Computed properties of MnPt9Au2 (P4/mmm)

MnPt9Au2 was derived from MnPd9Au2 (P4/mmm) by replacing Pd by Pt.

How was it computed?
PBEsol: plane-wave DFT (VASP), gave the structure
PET-OMat-S: machine-learned potential, relaxed for itself

Computing times, on virtual CPUs of a shared Intel Xeon server
Method | k-points | One run
PBEsol (VASP) | 8×8×3 | not given
revTPSS (VASP) | 8×8×3 | not given
PET-OMat-S | n/a | under 1 s on 1 CPU
PBEsol+DMFT (w2dynamics) | 10×10×4 | 11 min on 8 CPUs
One run is the wall time to compute the 12-atom cell from scratch, at fixed geometry with those k-points, plus any analysis of its bands, orbitals and charges, which differs between methods. DMFT's k-points and times are for primitive cells, which can have fewer atoms, and one run covers its bands and all the iterations of its loop.

The formation energy's elemental references include antiferromagnetic fcc Mn. The anisotropy is the energy with the spins across an axis, as a mean over such directions, less that with them along it. Here that axis is the crystal's main axis of symmetry. It is the spin-orbit part alone, with no dipolar or shape energy, for a perfectly ordered crystal at 0 K, from the magnetic force theorem on a finer k-mesh than the one listed (in the first method, 17×17×6). In tests on 17 metals, PBEsol gave the measured sign for 16, but came within a factor of two for only 10. The spins were started parallel, and another order may lie lower.

What does the calculation predict?
Property | PBEsol | PET-OMat-S
Formation energy (eV/atom) | −0.076 | −0.091
Spin moment per atom (μB) | 0.38 | n/a
Volume per atom (Å³) | 15.14 | 15.80
Magnetocrystalline anisotropy (positive for an easy axis), in meV/atom | −0.075 | n/a

It has no band gap in PBEsol, and the states at the Fermi level are mainly Pt d. Dynamical mean-field theory (PBEsol+DMFT in w2dynamics; U = 6 eV and J = 0.76 eV on Mn d) describes the paramagnet at 600 K. Such results depend on U and J. The paramagnet is a metal whose carriers scatter off the localised d electrons of Mn, so no mass enhancement is given. It has unscreened d moments of up to 4.0 μB.

What is known of its stability?
At 0 K, PET-OMat-S finds no imaginary vibration in a supercell of 48 atoms.

Where are the atoms?
The crystal is tetragonal (P4/mmm). Its primitive cell in extended XYZ format, in Å:
12
Lattice="3.9178 0 0 0 3.9178 0 0 0 11.8382" pbc="T T T"
Mn 0 0 0
Pt 1.959 1.959 0
Pt 0 1.959 5.919
Pt 1.959 0 5.919
Pt 1.959 1.959 3.893
Pt 1.959 1.959 7.945
Pt 0 1.959 1.884
Pt 0 1.959 9.954
Pt 1.959 0 1.884
Pt 1.959 0 9.954
Au 0 0 3.922
Au 0 0 7.917